Relaxed structures from a DFT study of N on Te's site in Te (P3121)

They can include metastable forms and reference structures, such as a clean host or a free molecule. Learned potentials proposed many of the starting structures, and made any amorphous part.

A periodic cell (NTe53, charge -1), relaxed in r2SCAN+rVV10 with forces of up to 0.22 eV/Å left:
54
Lattice="-13.4167 0 0 -6.7084 -11.6192 0 -6.7084 3.8731 11.8911" pbc="T T T"
Te -18.495 -8.786 0.013
Te -14.007 -8.816 0.02
Te -9.545 -8.797 0.016
Te -16.243 -4.903 0.003
Te -11.766 -4.914 0.016
Te -9.563 -1.015 0.071
Te -13.807 -0.807 0.464
Te -16.698 -7.739 1.975
Te -12.227 -7.742 2.004
Te -7.748 -7.702 1.975
Te -14.47 -3.885 2.003
Te -9.986 -3.86 2.006
Te -5.521 -3.846 1.977
Te -7.674 0.013 1.992
Te -3.175 -0.002 1.984
N -12.872 0.078 2.006
Te -13.877 0.868 3.539
Te -18.452 -6.734 3.94
Te -9.495 -6.72 3.946
Te -16.239 -2.854 3.941
Te -11.753 -2.844 3.942
Te -7.27 -2.81 3.942
Te -9.493 1.02 3.888
Te -13.986 -6.722 3.966
Te -4.989 1.061 3.967
Te -22.898 -8.851 5.92
Te -18.505 -8.873 5.896
Te -11.801 -4.951 5.949
Te -14.097 -1.126 5.888
Te -9.494 -1.016 5.948
Te -14.029 -8.809 5.989
Te -16.284 -4.969 5.959
Te -20.73 -4.922 5.958
Te -18.462 -1.022 5.958
Te -21.145 -7.758 7.918
Te -16.709 -7.785 7.921
Te -18.959 -3.855 7.937
Te -14.502 -3.866 7.93
Te -10.002 -3.862 7.938
Te -16.682 0.042 7.946
Te -12.307 -0.04 7.883
Te -12.283 -7.67 7.987
Te -7.737 0.033 7.955
Te -22.882 -6.741 9.906
Te -18.43 -6.745 9.889
Te -20.708 -2.828 9.893
Te -16.244 -2.817 9.887
Te -11.775 -2.818 9.893
Te -14.026 1.049 9.869
Te -18.443 1.083 9.921
Te -9.467 1.099 9.932
Te -14.052 -6.609 9.96
Te -14.025 -1.04 11.882
Te -11.739 2.779 11.866

A periodic cell (NTe53, net moment 1 μB), relaxed in r2SCAN+rVV10 with forces of up to 0.12 eV/Å left:
54
Lattice="-13.4167 0 0 -6.7084 -11.6192 0 -6.7084 3.8731 11.8911" pbc="T T T"
Te -13.998 -8.822 0.015
Te -9.535 -8.765 0
Te -18.471 -8.746 0.011
Te -11.752 -4.953 0.023
Te -16.23 -4.91 0.012
Te -9.538 -1.016 0.065
Te -13.905 -0.818 0.44
Te -16.684 -7.717 1.975
Te -12.229 -7.743 2.009
Te -7.729 -7.693 1.967
Te -14.454 -3.899 2.011
Te -9.967 -3.879 2.005
Te -5.528 -3.856 1.969
Te -7.668 0.016 1.998
Te -3.267 0.005 1.991
N -13.046 0.067 1.972
Te -13.888 0.871 3.568
Te -18.444 -6.688 3.929
Te -9.485 -6.716 3.935
Te -16.236 -2.87 3.946
Te -7.271 -2.811 3.942
Te -9.478 1.012 3.901
Te -13.974 -6.722 3.974
Te -11.726 -2.878 3.955
Te -5.048 1.066 3.997
Te -22.887 -8.855 5.907
Te -18.481 -8.823 5.908
Te -14.1 -1.144 5.894
Te -13.999 -8.834 5.989
Te -16.275 -4.971 5.96
Te -11.78 -4.964 5.962
Te -20.73 -4.932 5.954
Te -18.48 -1.054 5.962
Te -9.473 -1.026 5.956
Te -21.136 -7.756 7.91
Te -16.72 -7.783 7.916
Te -18.956 -3.86 7.935
Te -14.484 -3.864 7.926
Te -9.98 -3.856 7.94
Te -16.691 0.029 7.936
Te -12.306 -0.032 7.868
Te -12.274 -7.684 8.002
Te -7.714 0.024 7.965
Te -22.868 -6.739 9.904
Te -18.445 -6.721 9.888
Te -20.696 -2.825 9.896
Te -16.236 -2.801 9.876
Te -11.761 -2.794 9.882
Te -18.438 1.045 9.931
Te -14.006 1.08 9.87
Te -9.456 1.092 9.934
Te -14.054 -6.582 9.952
Te -14.022 -1.033 11.873
Te -11.765 2.785 11.868

A periodic cell (NTe53, net moment 1 μB), relaxed in r2SCAN+rVV10 with forces of up to 0.14 eV/Å left:
54
Lattice="-13.4167 0 0 -6.7084 -11.6192 0 -6.7084 3.8731 11.8911" pbc="T T T"
Te -18.488 -8.758 0.035
Te -13.997 -8.815 0.035
Te -9.55 -8.741 0.007
Te -16.233 -4.884 0.027
Te -11.745 -4.929 0.039
Te -9.533 -1.023 0.084
Te -13.933 -0.785 0.393
N -13.069 0.192 1.878
Te -16.705 -7.713 1.992
Te -12.232 -7.729 2.028
Te -7.753 -7.656 1.974
Te -14.46 -3.863 2.022
Te -9.963 -3.868 2.03
Te -5.536 -3.838 1.98
Te -7.662 0.017 2.018
Te -3.282 0.017 1.99
Te -13.892 0.915 3.517
Te -18.46 -6.671 3.939
Te -9.48 1.005 3.922
Te -13.983 -6.711 3.989
Te -9.5 -6.692 3.955
Te -11.725 -2.87 3.983
Te -16.244 -2.839 3.956
Te -7.275 -2.793 3.961
Te -5.047 1.076 4.005
Te -22.885 -8.843 5.918
Te -18.492 -8.805 5.913
Te -14.101 -1.104 5.887
Te -14.009 -8.827 5.995
Te -11.784 -4.965 5.986
Te -20.736 -4.913 5.972
Te -16.282 -4.943 5.968
Te -18.48 -1.039 5.976
Te -9.464 -1.022 5.982
Te -16.73 -7.766 7.92
Te -21.132 -7.75 7.92
Te -14.49 -3.84 7.931
Te -16.671 0.032 7.938
Te -12.309 -0.03 7.872
Te -12.282 -7.68 8.008
Te -9.987 -3.863 7.971
Te -18.961 -3.845 7.952
Te -7.706 0.041 7.987
Te -22.864 -6.748 9.922
Te -18.455 -6.703 9.895
Te -14.075 -6.563 9.941
Te -20.698 -2.818 9.918
Te -16.245 -2.776 9.882
Te -11.77 -2.812 9.914
Te -18.421 1.056 9.94
Te -14.009 1.084 9.87
Te -9.464 1.107 9.942
Te -14.033 -1.022 11.887
Te -11.786 2.793 11.872

A periodic cell (NTe53, charge -1), relaxed in r2SCAN+rVV10 with forces of up to 0.21 eV/Å left:
54
Lattice="-13.4167 0 0 -6.7084 -11.6192 0 -6.7084 3.8731 11.8911" pbc="T T T"
Te -14.029 -8.842 0.036
Te -9.574 -8.792 0.018
Te -16.251 -4.913 0.021
Te -11.774 -4.946 0.027
Te -7.336 -4.924 0.003
Te -18.538 -8.848 0.055
Te -9.581 -1.052 0.089
Te -13.792 -0.738 0.433
N -12.867 0.301 1.897
Te -16.736 -7.772 1.995
Te -12.253 -7.763 2.022
Te -7.787 -7.675 1.979
Te -14.475 -3.873 2.001
Te -9.998 -3.892 2.028
Te -5.537 -3.861 1.988
Te -7.689 -0.015 2.004
Te -3.181 -0.004 1.984
Te -13.88 0.966 3.482
Te -16.242 -2.849 3.942
Te -9.507 0.983 3.907
Te -18.483 -6.737 3.95
Te -14.012 -6.744 3.98
Te -9.539 -6.723 3.966
Te -11.755 -2.889 3.977
Te -7.287 -2.825 3.957
Te -4.998 1.032 3.975
Te -22.917 -8.873 5.932
Te -18.542 -8.883 5.891
Te -14.072 -1.068 5.877
Te -14.051 -8.839 5.997
Te -16.3 -4.964 5.96
Te -11.823 -4.997 5.984
Te -20.751 -4.937 5.971
Te -18.463 -1.053 5.964
Te -9.502 -1.051 5.971
Te -21.168 -7.774 7.93
Te -16.744 -7.802 7.919
Te -14.518 -3.865 7.928
Te -16.659 0.006 7.941
Te -12.306 -0.049 7.893
Te -12.308 -7.7 8
Te -18.973 -3.877 7.953
Te -10.027 -3.905 7.975
Te -7.738 0.005 7.971
Te -22.91 -6.777 9.928
Te -18.45 -6.757 9.898
Te -20.723 -2.854 9.911
Te -11.802 -2.884 9.932
Te -16.261 -2.813 9.885
Te -18.434 1.038 9.924
Te -14.031 1.039 9.871
Te -9.468 1.08 9.945
Te -14.094 -6.6 9.956
Te -11.751 2.766 11.876

A periodic cell (NTe53, charge -1), relaxed in r2SCAN+rVV10 with forces of up to 0.25 eV/Å left:
54
Lattice="-13.4167 0 0 -6.7084 -11.6192 0 -6.7084 3.8731 11.8911" pbc="T T T"
Te -14.031 -8.829 0.034
Te -9.561 -8.77 0.008
Te -16.221 -4.914 0.019
Te -11.758 -4.904 0.019
Te -7.315 -4.904 0.006
Te -5.013 -1.063 -0.001
Te -18.597 -8.977 0.134
Te -9.562 -1.062 0.07
Te -13.693 -0.718 0.378
N -12.741 0.5 1.75
Te -16.777 -7.831 2.003
Te -12.248 -7.748 2.012
Te -7.792 -7.636 1.967
Te -14.449 -3.881 2.005
Te -5.512 -3.85 1.989
Te -9.986 -3.828 2.013
Te -7.751 -0.005 2.009
Te -3.147 0.024 1.969
Te -13.773 1.051 3.401
Te -16.199 -2.805 3.93
Te -9.53 0.98 3.945
Te -4.947 1.056 3.941
Te -18.485 -6.728 3.953
Te -14.011 -6.723 3.964
Te -9.529 -6.678 3.962
Te -11.729 -2.805 3.96
Te -7.263 -2.81 3.951
Te -18.535 -8.857 5.917
Te -22.887 -8.826 5.928
Te -16.266 -4.915 5.949
Te -18.414 -1.015 5.947
Te -13.97 -0.967 5.862
Te -14.024 -8.811 5.973
Te -20.725 -4.913 5.967
Te -11.825 -4.918 5.955
Te -9.51 -1.065 5.996
Te -16.735 -7.784 7.909
Te -21.175 -7.733 7.948
Te -12.266 -7.701 7.948
Te -18.937 -3.856 7.943
Te -14.493 -3.848 7.926
Te -16.626 0.044 7.927
Te -12.251 -0.009 7.925
Te -10.061 -3.895 7.98
Te -7.712 0.014 7.954
Te -22.942 -6.751 9.93
Te -18.432 -6.728 9.897
Te -14.058 -6.675 9.93
Te -20.692 -2.849 9.91
Te -16.233 -2.791 9.869
Te -18.412 1.06 9.901
Te -13.986 1.063 9.874
Te -9.43 1.075 9.94
Te -11.812 -2.959 9.984

A periodic cell (NTe116, net moment 1 μB), relaxed in r2SCAN+rVV10:
117
Lattice="11.1806 11.6192 5.9455 -11.1806 11.6192 -5.9455 -6.7084 11.6192 11.8911" pbc="T T T"
N -10.705 11.68 -4.005
Te -5.066 8.812 -1.991
Te -7.367 12.642 -2.04
Te -9.531 16.539 -2
Te -5.042 16.541 -1.984
Te -9.552 14.445 -0.055
Te -5.058 6.737 -0.007
Te -0.606 6.746 0.012
Te -7.308 10.6 -0.039
Te -2.823 10.605 -0.001
Te -5.099 14.436 -0.032
Te -0.573 14.447 -0.012
Te -7.308 18.325 0.003
Te -2.815 18.326 -0.005
Te -11.803 18.351 0.023
Te -0.448 22.358 0.456
Te -12.2 15.462 1.948
Te -1.064 3.927 1.963
Te 3.455 3.874 1.987
Te -3.296 7.764 1.989
Te 1.163 7.771 2.004
Te -5.541 11.617 1.963
Te -1.048 11.621 1.99
Te 3.441 11.621 1.988
Te -7.782 15.451 1.958
Te -3.314 15.453 1.953
Te 1.2 15.473 1.98
Te -5.519 19.342 1.979
Te -1.038 19.299 2.001
Te 3.467 19.349 1.984
Te -14.478 19.384 2
Te -10.019 19.384 2.003
Te -3.255 23.22 1.986
Te -0.419 24.153 3.498
Te -9.536 16.53 3.943
Te 1.66 20.421 3.924
Te -2.848 4.911 3.97
Te -5.086 8.798 3.969
Te -0.629 8.811 3.984
Te 3.874 8.793 3.973
Te -7.325 12.645 3.956
Te -2.847 12.66 3.97
Te 1.646 12.657 3.967
Te 6.121 12.654 3.967
Te -5.084 16.481 3.955
Te -0.598 16.502 3.955
Te 3.891 16.529 3.95
Te -11.8 20.437 3.984
Te -7.295 20.379 3.966
Te -2.831 20.366 3.965
Te -5.067 24.296 3.983
Te -0.608 22.223 5.794
Te 6.129 10.573 5.932
Te -9.538 14.466 5.94
Te 3.88 14.469 5.948
Te 8.331 14.497 5.947
Te -11.762 18.334 5.939
Te 1.634 18.386 5.913
Te -5.059 22.216 5.941
Te -2.762 26.028 5.886
Te -7.298 26.089 5.942
Te -7.294 10.606 5.988
Te -2.852 10.613 5.978
Te 1.646 10.591 5.96
Te -5.087 14.416 5.962
Te -0.595 14.459 5.961
Te -7.299 18.305 5.955
Te -2.821 18.309 5.967
Te -14.059 22.218 6.006
Te -9.514 22.211 5.951
Te 1.154 23.208 7.825
Te 3.447 11.613 7.933
Te -7.773 15.469 7.931
Te -3.312 15.457 7.948
Te 1.187 15.534 7.921
Te 5.658 15.499 7.929
Te -9.99 19.371 7.92
Te -1.05 19.372 7.933
Te 3.423 19.373 7.914
Te -12.252 23.242 7.931
Te -7.729 23.245 7.928
Te -3.234 23.214 7.893
Te -9.975 27.12 7.92
Te -5.496 27.103 7.912
Te -5.55 11.626 8.014
Te -1.059 11.625 7.963
Te -5.516 19.319 7.95
Te 1.657 12.651 9.91
Te 3.874 16.549 9.91
Te -9.546 16.558 9.891
Te -0.599 16.566 9.905
Te -7.299 20.417 9.904
Te -2.817 20.398 9.925
Te 1.655 20.434 9.899
Te -9.528 24.29 9.901
Te -5.02 24.269 9.888
Te -0.571 24.26 9.861
Te -7.27 28.146 9.9
Te -2.803 28.116 9.882
Te -2.845 12.645 9.955
Te -5.083 16.441 9.967
Te -5.064 32.023 9.957
Te -7.314 12.636 10.064
Te -0.587 14.482 11.889
Te -2.814 18.343 11.93
Te 6.122 18.344 11.902
Te 1.666 18.384 11.916
Te -5.052 22.221 11.893
Te -0.557 22.222 11.892
Te -2.806 26.066 11.885
Te -5.029 29.928 11.907
Te -5.064 14.401 11.96
Te -1.03 19.384 13.9
Te 3.461 19.384 13.902
Te 1.22 23.245 13.895
Te -1.028 27.104 13.87
Te 1.714 20.448 15.905

A periodic cell (NTe116, charge -1), relaxed in r2SCAN+rVV10:
117
Lattice="11.1806 11.6192 5.9455 -11.1806 11.6192 -5.9455 -6.7084 11.6192 11.8911" pbc="T T T"
N -10.559 11.66 -3.971
Te -5.057 8.801 -1.986
Te -7.359 12.637 -2.04
Te -9.535 16.515 -1.992
Te -5.045 16.524 -1.984
Te -9.568 14.412 -0.066
Te -5.053 6.734 -0.002
Te -0.606 6.738 0.011
Te -7.303 10.607 -0.037
Te -2.815 10.603 -0.003
Te -5.09 14.429 -0.033
Te -0.574 14.459 -0.012
Te -11.792 18.345 0.02
Te -7.315 18.319 -0.011
Te -2.821 18.336 -0.012
Te -0.382 22.372 0.474
Te -7.805 15.448 1.946
Te -1.049 3.925 1.961
Te 3.446 3.872 1.982
Te -3.289 7.769 1.988
Te 1.181 7.762 1.999
Te -5.533 11.621 1.967
Te -1.043 11.628 1.986
Te 3.455 11.624 1.989
Te -12.212 15.471 1.951
Te -3.314 15.462 1.955
Te 1.19 15.486 1.98
Te -5.52 19.346 1.968
Te -1.041 19.309 1.998
Te -14.496 19.399 2.008
Te -10.012 19.383 2.001
Te 3.456 19.366 1.987
Te -3.184 23.238 1.975
Te -0.402 24.136 3.486
Te -9.537 16.521 3.944
Te -5.089 16.486 3.948
Te 1.651 20.444 3.924
Te -2.834 4.896 3.974
Te -5.076 8.788 3.974
Te -0.605 8.795 3.986
Te 3.863 8.761 3.962
Te -7.316 12.643 3.958
Te 6.142 12.638 3.977
Te -2.832 12.653 3.972
Te 1.659 12.651 3.969
Te -0.6 16.515 3.96
Te 3.894 16.532 3.956
Te -11.79 20.432 3.989
Te -7.284 20.377 3.965
Te -2.83 20.376 3.958
Te -5.019 24.274 3.974
Te -0.598 22.241 5.779
Te 6.157 10.572 5.935
Te -9.538 14.465 5.935
Te 3.895 14.474 5.947
Te 8.349 14.48 5.944
Te -11.751 18.337 5.938
Te 1.63 18.403 5.906
Te -9.505 22.216 5.945
Te -5.038 22.213 5.936
Te -2.777 26.031 5.895
Te -7.301 26.099 5.95
Te -7.283 10.614 5.982
Te -2.836 10.607 5.969
Te 1.667 10.597 5.957
Te -5.083 14.429 5.952
Te -0.592 14.47 5.954
Te -7.299 18.309 5.953
Te -2.834 18.316 5.955
Te -14.051 22.216 6.001
Te 1.159 23.206 7.832
Te 3.477 11.62 7.929
Te -7.772 15.476 7.926
Te -3.313 15.466 7.943
Te 1.193 15.539 7.914
Te 5.672 15.494 7.935
Te -5.515 19.325 7.945
Te -9.978 19.377 7.92
Te -1.064 19.367 7.928
Te 3.418 19.379 7.912
Te -12.241 23.245 7.926
Te -7.72 23.243 7.927
Te -3.228 23.217 7.897
Te -9.964 27.125 7.924
Te -5.502 27.113 7.915
Te -5.549 11.645 8.017
Te -1.047 11.626 7.951
Te 1.677 12.65 9.908
Te -9.541 16.54 9.896
Te 3.885 16.539 9.917
Te -0.595 16.55 9.907
Te -7.289 20.404 9.912
Te -2.825 20.383 9.921
Te 1.653 20.424 9.902
Te -9.516 24.279 9.901
Te -5.013 24.262 9.893
Te -0.565 24.253 9.867
Te -2.808 28.127 9.888
Te -7.27 28.152 9.906
Te -2.829 12.632 9.952
Te -5.088 16.445 9.964
Te -5.076 32.05 9.969
Te -7.316 12.616 10.071
Te -5.065 14.396 11.944
Te -0.576 14.478 11.89
Te -2.815 18.331 11.917
Te 6.124 18.346 11.903
Te 1.667 18.378 11.909
Te -5.037 22.219 11.894
Te -0.551 22.225 11.89
Te -2.806 26.078 11.882
Te -5.036 29.952 11.905
Te -1.036 19.375 13.889
Te 3.449 19.387 13.901
Te 1.233 23.251 13.891
Te -1.03 27.106 13.873
Te 1.702 20.445 15.906

A periodic cell (NTe116, charge +1), relaxed in r2SCAN+rVV10:
117
Lattice="11.1806 11.6192 5.9455 -11.1806 11.6192 -5.9455 -6.7084 11.6192 11.8911" pbc="T T T"
Te -5.102 8.775 -1.965
Te -7.489 12.661 -2.002
Te -9.527 16.569 -1.957
Te -5.066 16.551 -1.958
Te -5.099 6.689 -0.007
Te -0.595 6.722 0.002
Te -7.366 10.606 -0.011
Te -2.844 10.597 -0.009
Te -5.112 14.465 -0.005
Te -0.619 14.474 -0.018
Te -2.817 18.326 -0.001
Te -11.74 18.365 0.007
Te -7.303 18.358 0.031
Te -9.513 14.523 0.059
Te 0.232 22.336 0.227
Te -1.043 3.898 1.953
Te 3.458 3.922 2.017
Te -3.297 7.708 1.986
Te 1.201 7.744 1.982
Te -5.558 11.615 1.959
Te -1.062 11.623 1.969
Te 3.424 11.622 1.999
Te -12.136 15.526 2.029
Te -7.697 15.513 2.008
Te -3.317 15.471 1.978
Te 1.17 15.481 1.974
Te -14.456 19.341 1.967
Te -1.048 19.345 1.984
Te 3.442 19.319 1.972
Te -9.973 19.379 1.975
Te -5.509 19.377 2.01
Te -3.298 23.233 2.006
Te -2.822 5.035 3.847
Te 1.683 20.402 3.917
Te -5.087 8.767 3.974
Te -0.592 8.797 3.955
Te 3.878 8.804 3.986
Te -7.296 12.64 3.98
Te -2.851 12.644 3.96
Te 6.131 12.646 3.985
Te 1.618 12.654 3.966
Te -9.546 16.516 3.987
Te -5.066 16.529 3.988
Te -0.628 16.523 3.951
Te 3.866 16.494 3.968
Te -11.805 20.36 3.984
Te -7.294 20.392 4.001
Te -2.813 20.383 3.976
Te -5.093 24.259 3.968
Te -0.905 24.511 4.371
Te -2.833 10.572 5.933
Te 1.617 10.588 5.943
Te 3.854 14.427 5.945
Te 8.364 14.448 5.947
Te -0.616 14.471 5.94
Te 1.619 18.377 5.916
Te -7.325 26.053 5.914
Te -2.782 26.107 5.909
Te -7.291 10.559 5.956
Te 6.13 10.576 5.968
Te -9.528 14.459 5.979
Te -5.054 14.461 5.97
Te -11.789 18.309 5.96
Te -7.306 18.322 5.975
Te -2.799 18.338 5.962
Te -14.222 22.213 5.968
Te -9.581 22.203 5.956
Te -5.066 22.209 5.972
Te -0.659 22.311 6.075
N -15.876 22.88 6.892
Te -5.473 11.583 7.919
Te -1.072 11.601 7.928
Te 3.404 11.603 7.927
Te -3.277 15.517 7.936
Te 1.176 15.521 7.909
Te 5.641 15.478 7.905
Te -10.022 19.37 7.95
Te -1.014 19.386 7.945
Te 3.414 19.361 7.924
Te -7.808 23.24 7.932
Te -10.029 27.108 7.935
Te -5.55 27.08 7.898
Te -7.746 15.48 7.956
Te -5.515 19.344 7.957
Te -3.302 23.243 7.967
Te -12.396 23.278 7.986
Te 1.211 23.273 8.011
Te 1.627 12.637 9.914
Te -2.844 12.708 9.869
Te -9.538 16.51 9.919
Te -0.593 16.538 9.913
Te 3.866 16.514 9.886
Te -7.311 20.405 9.919
Te -2.797 20.415 9.943
Te 1.65 20.391 9.928
Te -9.599 24.279 9.899
Te -5.107 24.289 9.94
Te -2.832 28.131 9.905
Te -7.312 28.165 9.924
Te -5.108 32.024 9.921
Te -7.145 12.571 9.995
Te -5.071 16.519 9.966
Te -0.592 24.281 9.978
Te -4.996 14.47 11.927
Te -0.619 14.468 11.891
Te 1.651 18.328 11.914
Te 6.127 18.32 11.888
Te -2.787 18.363 11.939
Te -5.061 22.214 11.907
Te -0.558 22.217 11.949
Te -2.837 26.078 11.897
Te -5.062 29.915 11.886
Te -1.009 19.392 13.919
Te 3.417 19.378 13.901
Te 1.234 23.249 13.921
Te -1.044 27.099 13.88
Te 1.708 20.452 15.924

A periodic cell (NTe53, charge +1), relaxed in r2SCAN+rVV10 with forces of up to 0.14 eV/Å left:
54
Lattice="-13.4167 0 0 -6.7084 -11.6192 0 -6.7084 3.8731 11.8911" pbc="T T T"
Te -13.998 -8.83 0.011
Te -18.446 -8.711 0.006
Te -11.756 -4.976 0.03
Te -16.223 -4.908 0.019
Te -9.518 -1.021 0.058
Te -13.997 -0.852 0.42
Te -16.671 -7.697 1.976
Te -12.231 -7.747 2.008
Te -7.712 -7.686 1.961
Te -14.443 -3.904 2.02
Te -9.963 -3.891 2
Te -5.538 -3.85 1.96
N -13.171 0.015 1.95
Te -7.66 0.014 2.002
Te -3.337 -0.001 1.988
Te -13.893 0.834 3.568
Te -9.473 -6.715 3.924
Te -18.433 -6.643 3.924
Te -7.274 -2.801 3.945
Te -9.465 1.011 3.911
Te -13.964 -6.716 3.979
Te -16.229 -2.871 3.955
Te -11.72 -2.902 3.963
Te -5.091 1.082 4.029
Te -22.869 -8.859 5.894
Te -18.455 -8.782 5.91
Te -20.737 -4.933 5.95
Te -14.109 -1.178 5.897
Te -13.998 -8.846 5.987
Te -16.266 -4.968 5.963
Te -11.767 -4.982 5.971
Te -18.512 -1.071 5.965
Te -9.466 -1.031 5.958
Te -21.126 -7.754 7.902
Te -16.722 -7.774 7.918
Te -18.965 -3.861 7.932
Te -14.462 -3.864 7.931
Te -9.961 -3.852 7.934
Te -16.719 0.019 7.926
Te -12.315 -0.03 7.853
Te -12.271 -7.698 8.005
Te -7.706 0.027 7.974
Te -22.86 -6.739 9.899
Te -18.454 -6.696 9.896
Te -20.693 -2.82 9.899
Te -16.233 -2.796 9.873
Te -11.736 -2.76 9.878
Te -18.442 1.029 9.941
Te -14.009 1.097 9.869
Te -9.456 1.098 9.938
Te -14.05 -6.579 9.959
Te -16.229 -4.883 11.883
Te -14.025 -1.03 11.867
Te -11.799 2.779 11.854

A periodic cell (NTe53, charge +1), relaxed in HSE06:
54
Lattice="-13.4167 0 0 -6.7084 -11.6192 0 -6.7084 3.8731 11.8911" pbc="T T T"
Te -18.355 -8.768 0.015
Te -14.054 -8.761 0.01
Te -16.243 -4.893 0.049
Te -11.813 -4.935 0.027
Te -5.117 -1.041 0.036
Te -7.284 -4.963 0.052
Te -9.8 -1.016 0.071
Te -13.199 -0.939 0.118
N -11.47 -0.402 0.934
Te -7.793 -7.781 1.949
Te -12.3 -7.757 1.975
Te -16.689 -7.69 2.031
Te -10.026 -3.968 1.997
Te -14.51 -3.888 2.019
Te -5.56 -3.867 2.019
Te -7.998 0.036 2.046
Te -3.389 0.009 1.99
Te -9.495 -6.707 3.84
Te -11.696 -2.89 3.936
Te -5.114 0.982 3.934
Te -18.435 -6.679 3.96
Te -13.975 -6.737 3.952
Te -7.303 -2.867 3.96
Te -16.228 -2.849 3.962
Te -9.675 1.033 3.976
Te -14.322 1.262 4.395
Te -22.905 -8.86 5.916
Te -14.058 -8.822 5.922
Te -11.755 -4.891 5.931
Te -18.5 -1.057 5.949
Te -18.425 -8.669 6.039
Te -20.709 -4.895 5.966
Te -16.235 -4.87 5.961
Te -9.588 -0.995 6.003
Te -14.038 -0.929 6.08
Te -12.22 -7.855 7.831
Te -18.991 -3.857 7.947
Te -10.007 -3.87 7.931
Te -14.496 -3.84 7.928
Te -16.744 -0.052 7.907
Te -21.14 -7.775 8.004
Te -16.701 -7.69 7.987
Te -12.238 0.046 8.013
Te -7.832 0.038 7.954
Te -22.94 -6.715 9.842
Te -18.511 -6.739 9.91
Te -11.73 -2.891 9.931
Te -20.723 -2.842 9.893
Te -16.22 -2.841 9.873
Te -18.508 1.009 9.897
Te -13.751 -6.835 9.953
Te -14.016 0.956 9.97
Te -9.491 1.053 9.961
Te -16.234 -4.915 11.858

A periodic cell (NTe53, net moment 1 μB), relaxed in HSE06:
54
Lattice="-13.4167 0 0 -6.7084 -11.6192 0 -6.7084 3.8731 11.8911" pbc="T T T"
Te -13.984 -8.79 0.018
Te -18.443 -8.704 0.006
Te -9.51 -8.741 0.004
Te -16.217 -4.881 0.011
Te -11.735 -4.917 0.027
Te -9.491 -1.009 0.041
Te -13.898 -0.823 0.417
Te -16.704 -7.715 1.981
Te -12.254 -7.747 2.002
Te -7.772 -7.693 1.965
Te -14.493 -3.898 2.008
Te -9.992 -3.881 2.003
Te -5.558 -3.855 1.975
Te -7.733 0.011 1.995
Te -3.325 0.004 1.986
N -13.12 0.057 1.967
Te -13.895 0.86 3.572
Te -18.432 -6.714 3.931
Te -9.476 -6.746 3.943
Te -16.217 -2.89 3.949
Te -7.259 -2.843 3.945
Te -9.445 1.01 3.935
Te -13.958 -6.753 3.969
Te -11.709 -2.919 3.963
Te -5.025 1.03 3.976
Te -22.873 -8.816 5.92
Te -18.455 -8.775 5.922
Te -14.068 -1.095 5.886
Te -13.968 -8.787 5.993
Te -20.705 -4.897 5.951
Te -16.247 -4.932 5.959
Te -11.761 -4.927 5.962
Te -18.46 -1.016 5.962
Te -9.466 -0.995 5.957
Te -21.174 -7.751 7.917
Te -16.744 -7.77 7.92
Te -18.984 -3.866 7.935
Te -14.515 -3.865 7.926
Te -10.018 -3.863 7.938
Te -16.727 0.029 7.936
Te -12.328 -0.025 7.866
Te -12.295 -7.702 7.998
Te -7.752 0.02 7.957
Te -22.872 -6.765 9.905
Te -18.436 -6.749 9.889
Te -20.683 -2.863 9.901
Te -16.221 -2.837 9.882
Te -11.745 -2.834 9.886
Te -18.419 1.013 9.929
Te -13.981 1.037 9.859
Te -9.452 1.052 9.922
Te -14.025 -6.64 9.952
Te -13.998 -1 11.878
Te -11.753 2.824 11.88

A periodic cell (NTe53, charge -1), relaxed in HSE06:
54
Lattice="-13.4167 0 0 -6.7084 -11.6192 0 -6.7084 3.8731 11.8911" pbc="T T T"
Te -18.473 -8.757 0.008
Te -13.99 -8.781 0.018
Te -9.525 -8.771 0.015
Te -16.226 -4.87 0.003
Te -11.747 -4.878 0.021
Te -9.506 -1.004 0.046
Te -13.833 -0.799 0.467
Te -16.729 -7.742 1.977
Te -12.259 -7.744 2
Te -7.79 -7.71 1.973
Te -14.506 -3.883 2.001
Te -10.016 -3.86 2.005
Te -5.553 -3.854 1.979
Te -7.722 0.011 1.989
Te -3.206 0.003 1.989
N -12.898 0.077 1.993
Te -13.89 0.857 3.52
Te -18.446 -6.762 3.938
Te -16.226 -2.875 3.943
Te -7.259 -2.844 3.944
Te -9.453 1.013 3.921
Te -9.489 -6.753 3.953
Te -13.972 -6.744 3.962
Te -11.737 -2.88 3.956
Te -4.963 1.032 3.969
Te -22.885 -8.813 5.935
Te -18.481 -8.836 5.905
Te -14.068 -1.07 5.862
Te -9.478 -0.985 5.949
Te -13.995 -8.76 5.997
Te -20.708 -4.891 5.954
Te -16.259 -4.929 5.958
Te -11.786 -4.906 5.95
Te -18.443 -0.991 5.957
Te -21.179 -7.753 7.923
Te -16.748 -7.787 7.913
Te -18.987 -3.861 7.937
Te -14.541 -3.87 7.928
Te -10.046 -3.865 7.936
Te -16.72 0.039 7.944
Te -12.336 -0.038 7.873
Te -12.309 -7.684 7.996
Te -7.766 0.028 7.95
Te -22.88 -6.766 9.907
Te -18.421 -6.775 9.89
Te -20.692 -2.86 9.898
Te -16.23 -2.853 9.889
Te -11.769 -2.864 9.897
Te -13.998 1.01 9.86
Te -18.423 1.053 9.925
Te -9.472 1.056 9.913
Te -14.027 -6.666 9.979
Te -14.002 -1.011 11.886
Te -11.707 2.82 11.873
